Relaxed structures: WMoS2Se2

Biaxial strain was applied to a sheet of WMoS2Se2 in its plane. Positive strain is tensile. Only the atoms relaxed in the strained cells.

A sheet of WMoS2Se2, relaxed in PBEsol (our DFT code):
6
Lattice="5.5474 0 0 0 3.2035 0 0 0 16.3951" pbc="T T F"
Se 1.794 0 6.513
S 4.564 1.602 6.65
W 3.667 0 8.198
Mo 0.843 1.602 8.198
S 4.564 1.602 9.745
Se 1.794 0 9.883

A sheet of WMoS2Se2, relaxed in PW91 (Quantum ESPRESSO):
6
Lattice="5.6337 0 0 0 3.2531 0 0 0 16.3951" pbc="T T F"
Se 1.823 0 6.507
S 4.634 1.627 6.646
W 3.726 0 8.198
Mo 0.854 1.627 8.198
S 4.634 1.627 9.75
Se 1.823 0 9.888

A sheet of WMoS2Se2, relaxed in r2SCAN (VASP):
6
Lattice="5.6255 0 0 0 3.2473 0 0 0 16.3951" pbc="T T F"
Se 1.822 0 6.52
S 4.625 1.624 6.658
W 3.72 0 8.198
Mo 0.853 1.624 8.198
S 4.625 1.624 9.737
Se 1.822 0 9.875

A sheet of WMoS2Se2, +0.75% biaxial strain in its plane, relaxed in PBEsol (our DFT code):
6
Lattice="5.5892 0 0 0 3.2278 0 0 0 16.3951" pbc="T T F"
Se 1.808 0 6.523
S 4.597 1.614 6.658
W 3.697 0 8.198
Mo 0.847 1.614 8.198
S 4.597 1.614 9.737
Se 1.808 0 9.872

A sheet of WMoS2Se2, +1.5% biaxial strain in its plane, relaxed in PBEsol (our DFT code):
6
Lattice="5.6308 0 0 0 3.2519 0 0 0 16.3951" pbc="T T F"
Se 1.823 0 6.533
S 4.631 1.626 6.665
W 3.727 0 8.198
Mo 0.852 1.626 8.198
S 4.631 1.626 9.73
Se 1.823 0 9.862

A sheet of WMoS2Se2, +2.25% biaxial strain in its plane, relaxed in PBEsol (our DFT code):
6
Lattice="5.6724 0 0 0 3.2759 0 0 0 16.3951" pbc="T T F"
Se 1.837 0 6.543
S 4.664 1.638 6.672
W 3.756 0 8.198
Mo 0.856 1.638 8.198
S 4.664 1.638 9.723
Se 1.837 0 9.853

A sheet of WMoS2Se2, +2.25% biaxial strain in its plane, relaxed in PW91 (Quantum ESPRESSO):
6
Lattice="5.7608 0 0 0 3.3262 0 0 0 16.3951" pbc="T T F"
Se 1.867 0 6.537
S 4.736 1.663 6.666
W 3.817 0 8.198
Mo 0.867 1.663 8.198
S 4.736 1.663 9.729
Se 1.867 0 9.858

A sheet of WMoS2Se2, +2.25% biaxial strain in its plane, relaxed in r2SCAN (VASP):
6
Lattice="5.7521 0 0 0 3.3204 0 0 0 16.3951" pbc="T T F"
Se 1.866 0 6.549
S 4.726 1.66 6.678
W 3.81 0 8.198
Mo 0.867 1.66 8.198
S 4.726 1.66 9.717
Se 1.866 0 9.846
